Relaxed structures: Mg2CdTe3

In Mg2CdTe3, one Te atom in 18 (site 1 of 3) was replaced by P, I or Bi. All runs used one cell of 36 atoms, in which the atoms and the lattice relaxed.

Mg2CdTe3 (Cc), relaxed in r2SCAN:
{"group": "Cc", "cell": {"a": 7.955, "b": 13.777, "c": 7.958, "beta": 109.51}, "sites": [["Cd", "4a", 0.0017, 0.416, 0.9997], ["Mg", "4a", 0.0001, 0.0831, 0.9992], ["Mg", "4a", 0.0019, 0.2495, 0.4993], ["Te", "4a", 0.3733, 0.0854, 0.1209], ["Te", "4a", 0.375, 0.2524, 0.6264], ["Te", "4a", 0.3808, 0.4166, 0.1263]]}

P substituting for Te (site 1 of 3) in Mg2CdTe3 (Cc), 1 in 18, relaxed in r2SCAN:
36
Lattice="1.3132 -6.8561 7.4673 1.3013 6.8535 7.467 -10.5327 0.009 7.4661" pbc="T T T"
Mg -1.312 -1.149 3.729
Te -2.568 1.142 4.717
Mg 1.29 -5.713 7.44
Mg -2.594 -3.426 7.444
Cd -6.566 -1.16 7.476
Mg -2.4 1.149 7.539
Mg 1.197 3.237 7.545
Cd 1.154 -0.878 7.581
Te 0.022 -3.413 8.397
Te -3.876 -1.123 8.389
Te -7.914 1.167 8.371
P -0.024 1.2 8.35
Te -3.935 3.376 8.389
Te 0.05 5.68 8.406
Cd -0.003 1.152 10.855
Cd -3.914 -5.703 11.224
Mg -7.907 -3.431 11.215
Mg 0.01 -3.431 11.185
Mg -3.931 -1.133 11.182
Cd -7.92 1.143 11.213
Mg -3.921 3.417 11.181
Te -5.271 -3.391 12.146
Te -1.293 -1.128 12.078
Te -5.235 1.144 12.147
Te -1.303 3.411 12.117
Te -5.28 5.681 12.108
Te -9.23 -1.165 12.175
Te -9.232 3.452 12.194
Mg -5.264 -3.408 14.938
Cd -1.298 -1.149 14.917
Mg -5.294 1.134 14.948
Te -6.612 -1.142 15.878
Te -2.645 1.168 15.852
Te -6.639 3.393 15.89
Mg -6.617 -1.139 18.668
Te -7.931 1.141 19.583

P substituting for Te (site 1 of 3) in Mg2CdTe3 (Cc), 1 in 18, relaxed in PBEsol:
36
Lattice="1.305 -6.8157 7.4196 1.2966 6.8125 7.4181 -10.4602 0.0056 7.4142" pbc="T T T"
Mg -1.305 -1.143 3.702
Te -2.563 1.136 4.685
Mg 1.28 -5.678 7.392
Mg -2.575 -3.411 7.398
Cd -6.523 -1.149 7.421
Cd 1.15 -0.877 7.526
Mg -2.376 1.136 7.493
Mg 1.19 3.205 7.5
Te 0.034 -3.376 8.338
Te -3.863 -1.117 8.325
Te -7.856 1.147 8.325
P -0.015 1.175 8.31
Te -3.896 3.364 8.324
Te 0.047 5.641 8.341
Cd 0 1.14 10.792
Cd -3.886 -5.675 11.147
Mg -7.853 -3.407 11.138
Mg 0.011 -3.409 11.114
Mg -3.9 -1.129 11.107
Cd -7.865 1.132 11.136
Mg -3.888 3.399 11.105
Te -1.273 -1.106 12.009
Te -1.278 3.373 12.034
Te -5.235 5.658 12.034
Te -5.226 -3.386 12.061
Te -9.162 -1.148 12.105
Te -5.207 1.137 12.061
Te -9.158 3.419 12.111
Mg -5.226 -3.394 14.842
Cd -1.284 -1.142 14.819
Mg -5.255 1.126 14.851
Te -6.581 -1.139 15.763
Te -2.617 1.146 15.758
Te -6.585 3.388 15.776
Mg -6.569 -1.133 18.542
Te -7.887 1.135 19.446

I substituting for Te (site 1 of 3) in Mg2CdTe3 (Cc), 1 in 18, relaxed in r2SCAN:
36
Lattice="1.3032 -6.9352 7.5829 1.3194 6.9059 7.5532 -10.6413 -0.0287 7.5804" pbc="T T T"
Mg -1.343 -1.149 3.781
Te -2.634 1.146 4.738
Mg -2.791 1.129 7.507
Mg -2.698 -3.461 7.582
Cd -6.648 -1.188 7.568
I -0.012 1.185 8.383
Te -7.984 1.169 8.468
Te 0.008 5.746 8.526
Te -0.07 -3.567 8.562
Te -3.96 -1.16 8.567
Te -4.007 3.387 8.561
Mg -7.973 -3.492 11.349
Cd -7.944 1.15 11.312
Cd -4.027 -5.776 11.351
Mg -0.024 -3.496 11.37
Mg -4.018 -1.172 11.374
Mg -4.01 3.423 11.371
Cd -0.019 1.158 11.568
Te -9.318 -1.19 12.215
Te -5.349 -3.441 12.334
Te -1.374 -1.231 12.287
Te -5.289 1.128 12.336
Te -9.322 3.467 12.29
Te -1.384 3.533 12.336
Te -5.328 5.718 12.271
Cd -9.163 -1.513 15.014
Mg -5.323 -3.49 15.142
Cd -1.386 -1.217 15.139
Mg -5.329 1.115 15.131
Mg -9.26 3.542 15.065
Mg -9.332 -5.843 15.167
Te -6.588 -1.181 16.137
Te -2.691 1.154 16.055
Te -6.681 3.376 16.093
Mg -6.669 -1.19 18.946
Te -7.919 1.122 19.914

I substituting for Te (site 1 of 3) in Mg2CdTe3 (Cc), 1 in 18, relaxed in PBEsol:
36
Lattice="1.2858 -6.8886 7.5353 1.3096 6.8617 7.5065 -10.575 -0.0341 7.5407" pbc="T T T"
Mg -1.334 -1.142 3.754
Te -2.626 1.14 4.707
Mg -2.686 -3.448 7.533
Cd -6.611 -1.182 7.523
Mg -2.77 1.118 7.468
Te -7.932 1.143 8.43
I -0.003 1.152 8.388
Te -0.067 -3.523 8.499
Te -3.954 -1.159 8.508
Te -3.974 3.383 8.5
Te -0.008 5.708 8.466
Cd -7.897 1.131 11.245
Cd -4.007 -5.747 11.285
Mg -7.928 -3.463 11.287
Mg -0.031 -3.469 11.295
Mg -4.003 -1.168 11.302
Mg -3.994 3.402 11.297
Cd -0.025 1.149 11.496
Te -9.26 -1.17 12.162
Te -1.367 -1.206 12.217
Te -9.257 3.418 12.219
Te -1.374 3.494 12.249
Te -5.291 5.692 12.209
Te -5.312 -3.437 12.256
Te -5.271 1.12 12.258
Cd -9.134 -1.465 14.94
Mg -5.303 -3.476 15.05
Cd -1.386 -1.202 15.039
Mg -5.301 1.102 15.042
Mg -9.207 3.502 14.985
Mg -9.286 -5.808 15.075
Te -6.57 -1.179 16.037
Te -2.675 1.131 15.971
Te -6.631 3.366 15.997
Mg -6.639 -1.193 18.833
Te -7.893 1.113 19.784

Bi substituting for Te (site 1 of 3) in Mg2CdTe3 (Cc), 1 in 18, spin-polarized, relaxed in r2SCAN:
36
Lattice="1.3687 -6.9394 7.5703 1.2672 6.8867 7.5401 -10.5592 0.0615 7.5437" pbc="T T T"
Mg -1.295 -1.177 3.802
Te -2.602 1.156 4.679
Mg -2.732 1.28 7.444
Mg 1.241 3.578 7.422
Mg -2.586 -3.412 7.572
Cd -6.561 -1.156 7.562
Te 0.036 -3.547 8.514
Te -3.852 -1.083 8.519
Bi 0.028 1.111 8.519
Te -7.899 1.185 8.469
Te -4.014 3.477 8.537
Te -0.039 5.772 8.532
Cd -3.926 -5.751 11.327
Mg -7.894 -3.464 11.303
Mg 0.027 -3.468 11.306
Mg -3.933 -1.132 11.333
Cd -7.911 1.154 11.315
Mg -3.952 3.451 11.345
Cd 0.019 1.121 11.352
Te -9.21 -1.188 12.231
Te -9.261 3.514 12.199
Te -5.26 -3.418 12.269
Te -1.315 -1.22 12.301
Te -5.241 1.154 12.284
Te -1.343 3.46 12.328
Te -5.311 5.727 12.253
Mg -9.172 -5.736 15.122
Mg -5.246 -3.459 15.078
Cd -9.205 -1.138 15.101
Cd -1.342 -1.131 15.13
Mg -5.318 1.146 15.079
Te -2.685 1.206 16.028
Te -6.706 3.401 16.025
Te -6.512 -1.177 16.054
Mg -6.571 -1.136 18.851
Te -7.853 1.133 19.872

Bi substituting for Te (site 1 of 3) in Mg2CdTe3 (Cc), 1 in 18, spin-polarized, relaxed in PBEsol:
36
Lattice="1.3208 -6.8516 7.5252 1.2922 6.8325 7.5128 -10.5195 0.0153 7.5167" pbc="T T T"
Mg -1.308 -1.169 3.768
Te -2.611 1.139 4.652
Mg -2.714 1.169 7.423
Mg -2.609 -3.409 7.538
Cd -6.551 -1.157 7.515
Te -7.872 1.146 8.446
Te 0.009 -3.45 8.481
Te -3.903 -1.126 8.491
Bi -0.016 1.168 8.473
Te -3.97 3.412 8.496
Te -0.005 5.7 8.484
Cd -3.949 -5.704 11.263
Mg -7.878 -3.448 11.264
Mg 0.003 -3.411 11.271
Mg -3.927 -1.134 11.289
Cd -7.874 1.13 11.26
Cd 0.012 1.127 11.275
Mg -3.923 3.411 11.292
Te -5.257 -3.404 12.225
Te -9.19 -1.172 12.18
Te -5.235 1.138 12.225
Te -9.199 3.45 12.155
Te -5.273 5.677 12.21
Te -1.318 -1.17 12.256
Te -1.326 3.425 12.277
Mg -9.196 3.513 14.925
Mg -5.254 -3.43 15.018
Cd -9.203 -1.13 15
Mg -5.278 1.127 15.008
Mg -9.183 -5.699 15.057
Cd -1.332 -1.149 15.057
Te -6.544 -1.151 15.976
Te -2.661 1.157 15.966
Te -6.606 3.382 15.975
Mg -6.573 -1.119 18.767
Te -7.857 1.127 19.792
